Computed properties of CoNb2O6 (C2/m)

This crystal was modelled from CoTa2O6 (C2/m; itself made from MnV2O6 by substitution) by replacing Ta by Nb.

PBEsol: plane-wave DFT (Quantum ESPRESSO), gave the structure
MACE-MPA-0: machine-learned potential, relaxed for itself

Computing times, on virtual CPUs of a shared server
Method | k-points | One run
PBEsol (Quantum ESPRESSO) | 8×8×5 | 3.8 min on 16 CPUs
MACE-MPA-0 | n/a | under 1 s on 1 CPU
One run is the wall time to compute the 9-atom cell from scratch, at fixed geometry with those k-points, plus any analysis of its bands, orbitals and charges, which differs between methods.

A machine-learned potential finds that this structure, once disturbed, distorts and gains at least 11 meV per atom. The spins were started parallel, and another order may lie lower.

The crystal is monoclinic (C2/m). Its primitive cell in extended XYZ format, in Å:
9
Lattice="5.2204 0.0029 0.0238 3.886 3.4859 0.0238 -2.5587 -0.9803 5.887" pbc="T T T"
O 4.401 1.686 3.48
O 2.147 0.822 2.454
O 6.961 2.667 4.674
O -0.413 -0.158 1.261
O 6.151 2.357 0.415
O 0.397 0.152 5.52
Co -1.279 -0.49 2.944
Nb 5.257 2.014 5.036
Nb 1.291 0.495 0.899

Nb has 6 O at 1.81 to 2.36 Å; Co has 6 O at 1.92 to 2.28 Å.

At 0 K, MACE-MPA-0 finds it unstable against strain.

Band gap (eV): PBEsol gives 0.03
Formation energy (eV/atom): PBEsol gives −2.204
Spin moment per atom (μB): PBEsol gives 0.33
Volume per atom (Å³): PBEsol gives 11.92, MACE-MPA-0 gives 12.90

The PBEsol gap is so narrow that the bands may be crossed or inverted. Local-orbital PBE in the program CP2K disagrees on the band gap, giving 0.43 eV.

A sample of this composition has been made, with a cell that fits Pbcn (quoted by Woodland et al., 2023).